Computed properties of PbGeSn2Se3Te (Amm2)

PbGeSn2Se3Te was modelled from Pb2Sn2S3Te (Amm2; itself made from PbS by substitution) by replacing S by Se, then replacing 50% of the Pb by Ge in an ordered pattern.

r2SCAN+rVV10: meta-GGA DFT (our DFT code), gave the structure
HSE06: hybrid DFT (our DFT code), at the r2SCAN+rVV10 geometry
rVV10: plane-wave DFT (our DFT code), relaxed for itself

Computing times, on virtual CPUs of a shared AMD EPYC server
Method | k-points | One run
r2SCAN+rVV10 (our DFT code) | 3×6×6 | 58 s on 1 CPU
r2SCAN+rVV10 (VASP) | 3×6×6 | not given
rVV10 (our DFT code) | 3×6×6 | 50 s on 1 CPU
r2SCAN (VASP) | 3×6×6 | not given
rMGGAC (VASP) | 3×6×6 | not given
HISS (our DFT code) | 2×4×4 | 59 s on 2 CPUs
HSE06 (our DFT code) | 2×4×4 | 60 s on 2 CPUs
One run is the wall time to compute the 8-atom cell from scratch, at fixed geometry with those k-points, plus any analysis of its bands, orbitals and charges, which differs between methods. Semilocal runs correct the energies, forces and stresses of HISS (our DFT code) and HSE06 (our DFT code) for a coarse k-mesh, and a single run's time leaves them out.

A machine-learned potential finds that this structure, once disturbed, distorts and gains at least 10 meV per atom. Spin-orbit coupling is left out of the properties listed below, though the crystal holds Pb and Te. The HSE06 k-mesh is coarse, which can put its gap about 0.05 eV off.

Orthorhombic, Amm2 (No. 38), with a = 8.627 Å, b = 4.266 Å, c = 11.941 Å
Se 2b (1/2, 0, 0.3476), 4c (0.267, 0, 0.6428)
Sn 4c (0.266, 0, 0.8681)
Te 2a (0, 0, 0.3729)
Ge 2b (1/2, 0, 0.1384)
Pb 2a (0, 0, 0.1194)

Sn has 3 Se at 2.69 to 2.95 and 2 Te at 3.13 Å; Ge has 5 Se at 2.50 to 2.93 Å.

Band gap (eV): r2SCAN+rVV10 gives 0.54, HSE06 gives 0.75, rVV10 gives 0.51
Formation energy (eV/atom): r2SCAN+rVV10 gives −0.363, rVV10 gives −0.357
Volume per atom (Å³): r2SCAN+rVV10 gives 27.46, rVV10 gives 29.17
Harmonic-mean electron mass (m_e): r2SCAN+rVV10 gives 0.247, HSE06 gives 0.235
Harmonic-mean hole mass (m_e): r2SCAN+rVV10 gives 0.21, HSE06 gives 0.19

In r2SCAN+rVV10 the gap is indirect; the conduction edge is mainly Sn p and Pb p. LDA in the program GPAW disagrees on the band gap, giving 0.11 eV.

The polar vibrations of monochalcogenides of Ge, Sn or Pb are sensitive to the pseudopotential, the basis and, with a narrow gap or none, the k-mesh. Under one functional, two programs can differ on them by tens of cm⁻¹, and even on whether the cell is stable, so a difference between methods needn't come from the functional. At 0 K, rVV10 finds it unstable, with imaginary vibration at the zone centre (down to 68i cm⁻¹).